Computed properties of ScCuSe2 (P-3m1)

The starting structure is a calculated one from the Alexandria database (agm002184362).

How was it computed?
VASP relaxed the cell in HSE06, with PBE PAW potentials (Sc_sv, Cu, Se), a 520 eV cutoff, Gaussian smearing of 0.02 eV, 25% exact exchange screened at 0.2 1/Å, and energies, forces and stresses corrected to twice the k-points along each axis by r2SCAN's change. A copy was also relaxed with r2SCAN (VASP) and the machine-learned potential MACE-MPA-0+D3(BJ).

Computing times, on virtual CPUs of a shared Intel Xeon server
Method | k-points | One run
HSE06 (VASP) | 5×5×3 | not given
r2SCAN (VASP) | 10×10×5 | not given
rSCAN (GPAW) | 10×10×5 | 2.3 min on 2 CPUs
r2SCANh (VASP) | 5×5×3 | not given
MACE-MPA-0+D3(BJ) | n/a | under 1 s on 1 CPU
One run is the wall time to compute the 4-atom cell from scratch, at fixed geometry with those k-points, plus any analysis of its bands, orbitals and charges, which differs between methods. Semilocal runs correct the energies, forces and stresses of HSE06 (VASP) for a coarse k-mesh, and a single run's time leaves them out.

The HSE06 k-mesh is coarse, which can put its gap about 0.05 eV off.

Where are the atoms?
The crystal is trigonal (P-3m1). Its primitive cell in POSCAR format:
ScCuSe2
1.0
3.8163 0 0
-1.9082 3.305 0
0 0 6.1861
Sc Cu Se
1 1 2
Direct
0 0 0.5
0 0 0
0.3333 0.6667 0.2451
0.6667 0.3333 0.7549

What does the calculation predict?
Band gap (eV): HSE06 gives 1.12, r2SCAN gives 0.39
Formation energy (eV/atom): HSE06 gives −1.286, r2SCAN gives −1.235, MACE-MPA-0+D3(BJ) gives −1.099
Volume per atom (Å³): HSE06 gives 19.51, r2SCAN gives 19.31, MACE-MPA-0+D3(BJ) gives 18.76
Bulk modulus (GPa): MACE-MPA-0+D3(BJ) gives 85
Harmonic-mean electron mass (m_e): r2SCAN gives 0.408

PBEsol in the program VASP disagrees on the band gap, giving 0.00 eV. vdW-DF3-opt2 typically makes a semiconductor's gap 1.2 eV too narrow. VdW-DF3-opt2 in the program Quantum ESPRESSO disagrees on the band gap, giving 0.09 eV.

What is known of its stability?
At 0 K, PBEsol in the program VASP finds no imaginary vibration at the zone centre.